Crystal record: SrAsP2 (Cm)

This crystal was built from SrP3 (C2/m) by replacing 33.3% of the P by As in an ordered pattern.

How was it computed?
r2SCAN: meta-GGA DFT (VASP), gave the structure
PBEsol: plane-wave DFT (VASP), relaxed for itself
MACE-MPA-0: machine-learned potential, relaxed for itself
LDA: plane-wave DFT (GPAW), relaxed for itself

Computing times, on virtual CPUs of a shared Intel Xeon server
Method | k-points | One run
r2SCAN (VASP) | 6×6×7 | not given
PBEsol (VASP) | 6×6×7 | not given
LDA (GPAW) | 6×6×7 | 3.4 min on 2 CPUs
HSE06 (VASP) | 6×6×6 | not given
MACE-MPA-0 | n/a | under 1 s on 1 CPU
One run is the wall time to compute the 8-atom cell from scratch, at fixed geometry with those k-points, plus any analysis of its bands, orbitals and charges, which differs between methods. HSE06 (VASP) takes its exact exchange from every second k-point along each axis.

The formation energy's elemental references include orthorhombic P. Optical values are for the mean permittivity over polarisations, from direct transitions, broadened by 0.1 eV or more, and lack excitons, local fields and phonons. They have a k-mesh of their own (10×10×10), which can leave them a few per cent off. In tests on known crystals, the index and extinction at 193 nm were typically 0.1 off, and at times 0.6.

Where are the atoms?
{"space_group": "Cm (No. 8)", "abc_angstrom": [9.344, 7.485, 5.824], "angles": [90, 113.11, 90], "sites": [["P", "2a", 0.5108, 0, 0.8094], ["P", "2a", 0.4951, 0, 0.1863], ["As", "4b", 0.361, 0.2613, 0.1818], ["P", "4b", 0.1337, 0.2504, 0.8107], ["Sr", "2a", 0.8367, 0, 0.6559], ["Sr", "2a", 0.168, 0, 0.3635]]}

What does the calculation predict?
Property | r2SCAN | PBEsol | MACE-MPA-0 | LDA
Formation energy (eV/atom) | −0.748 | −0.641 | −0.628 | −0.669
Volume per atom (Å³) | 23.41 | 22.33 | 23.56 | 21.68
Reflectance at 589 nm (%) | 34.9 | 42.1 | n/a | n/a
Refractive index at 589 nm | 3.77 | 4.17 | n/a | n/a
Extinction coefficient at 193 nm | 2.33 | 2.45 | n/a | n/a
Bulk modulus (GPa) | n/a | n/a | 48 | n/a

It has no band gap in r2SCAN, and the states at the Fermi level are mainly As p and P p.

What is known of its stability?
At 0 K, MACE-MPA-0 finds no imaginary vibration in a supercell of 64 atoms. Its r2SCAN energy of mixing from SrP3 and SrAs3 in the C2/m structure is +17 meV/atom.